Orthorhombic Li2HgSnS2Se2 from first principles

Li2HgSnS2Se2 was modelled from Ag2HgSiS2Se2 (Fmm2) by replacing Ag by Li, then replacing Si by Sn.

How was it computed?
Structure relaxed by HSE06 in our DFT code. Also run on that structure: G0W0@r2SCAN (VASP). Relaxed separately: r2SCAN (our DFT code).

Computing times, on virtual CPUs of a shared AMD EPYC server
Method | k-points | One run
HSE06 (our DFT code) | 4×4×4 | 86 s on 2 CPUs
r2SCAN (our DFT code) | 5×5×5 | 59 s on 1 CPU
revTPSS (VASP) | 5×5×5 | not given
B1WC (VASP) | 3×3×3 | not given
G0W0@r2SCAN (VASP) | 3×3×3 | not given
QSGW (VASP) | 2×2×2 | not given
One run is the wall time to compute the 8-atom cell from scratch, at fixed geometry with those k-points, plus any analysis of its bands, orbitals and charges, which differs between methods. Semilocal runs correct the energies, forces and stresses of HSE06 (our DFT code) and B1WC (VASP) for a coarse k-mesh, and a single run's time leaves them out.

The G0W0@r2SCAN gap is rough, as its basis and k-mesh aren't fully converged. Spin-orbit coupling is left out of the properties listed below, though the crystal holds Hg. The formation energy's elemental references include the S8 molecule.

Where are the atoms?
The crystal is orthorhombic (Fmm2). Its primitive cell in extended XYZ format, in Å:
8
Lattice="0 4.1433 5.8107 4.0656 0 5.8107 4.0656 4.1433 0" pbc="T T T"
Sn 4.066 4.143 3.067
S 2.153 4.143 4.546
S 5.978 4.143 4.546
Se 4.066 1.998 7.336
Se 4.066 6.289 7.336
Li 6.098 6.215 5.815
Li 2.033 2.072 0.004
Hg 4.066 4.143 8.908

What is known of its stability?
At 0 K, PBEsol in our DFT code finds no imaginary vibration at the zone centre.

What does the calculation predict?
Band gap (eV): HSE06 gives 1.95, G0W0@r2SCAN gives 2.31, r2SCAN gives 1.38
Formation energy (eV/atom): HSE06 gives −0.815, r2SCAN gives −0.839
Volume per atom (Å³): HSE06 gives 24.47, r2SCAN gives 24.47
Bulk modulus (GPa): HSE06 gives 37, r2SCAN gives 37
Harmonic-mean electron mass (m_e): r2SCAN gives 0.193
Shear modulus (GPa): HSE06 gives 16, r2SCAN gives 15

In HSE06 the gap is direct. QSGW tends to overestimate gaps. The self-consistent QSGW in the program VASP gives a band gap of 2.65 eV.